Computed properties of Fe5PtPdNi (Imma)

Fe5PtPdNi was modelled from Fe5PtPdNi (Amm2; itself made from Fe3Pt by substitution) by rearranging the Pd and Pt atoms into a pattern of space group Imma.

PBEsol: plane-wave DFT (VASP), gave the structure
MACE-MPA-0: machine-learned potential, relaxed for itself
r2SCAN: meta-GGA DFT (VASP), at the PBEsol geometry

Computing times, on virtual CPUs of a shared Intel Xeon server
Method | k-points | One run
PBEsol (VASP) | 6×6×6 | not given
r2SCAN (VASP) | 6×6×6 | not given
MACE-MPA-0 | n/a | under 1 s on 1 CPU
PBEsol+DMFT (w2dynamics) | 6×6×6 | 19 min on 16 CPUs
One run is the wall time to compute the 16-atom cell from scratch, at fixed geometry with those k-points, plus any analysis of its bands, orbitals and charges, which differs between methods. DMFT's k-points and times are for primitive cells, which can have fewer atoms, and one run covers its bands and all the iterations of its loop.

The spins were started parallel, and another order may lie lower. The k-mesh alone can make changes of about 3% in the density of states, so its trend here is hardly resolved.

The crystal is orthorhombic (Imma). Its primitive cell in POSCAR format:
Fe5PtPdNi
1.0
3.6456 -3.707 -3.6178
-3.6456 -3.707 -3.6178
3.6456 3.707 -3.6178
Fe Ni Pd Pt
10 2 2 2
Direct
0.2441 0.7496 0.5055
0.7441 0.2502 0.5062
0.0003 0.7496 0.2499
0.4997 0.2502 0.2499
0.75 0.4999 0.2499
0.25 0.9999 0.2499
0.7559 0.7496 0.9937
0.2559 0.2502 0.9943
0.5003 0.7496 0.7499
0.9997 0.2502 0.7499
0.75 0.9999 0.7499
0.25 0.4999 0.7499
0 0.4997 0.4997
0.5 0.5001 0.0001
0.5 0.9991 0.4991
0 0.0007 0.0007

Formation energy (eV/atom): PBEsol gives −0.024, MACE-MPA-0 gives −0.042
Spin moment per atom (μB): PBEsol gives 1.83, r2SCAN gives 1.99
Volume per atom (Å³): PBEsol gives 12.22, MACE-MPA-0 gives 12.94
Bulk modulus (GPa): MACE-MPA-0 gives 164

It has no band gap in PBEsol, and the states at the Fermi level are mainly Fe d. Dynamical mean-field theory (PBEsol+DMFT in w2dynamics; U = 6.6 eV and J = 0.82 eV on Fe d; U = 8.5 eV and J = 0.93 eV on Ni d; U = 5.1 eV and J = 0.7 eV on Pd d) describes the paramagnet at 600 K. Such results depend on U and J. The paramagnet is a bad metal, in which d electrons of Fe scatter too strongly to form quasiparticles, so it has no mass enhancement. It has unscreened d moments of up to 2.2 μB.

At 0 K, MACE-MPA-0 finds no imaginary vibration at the zone centre.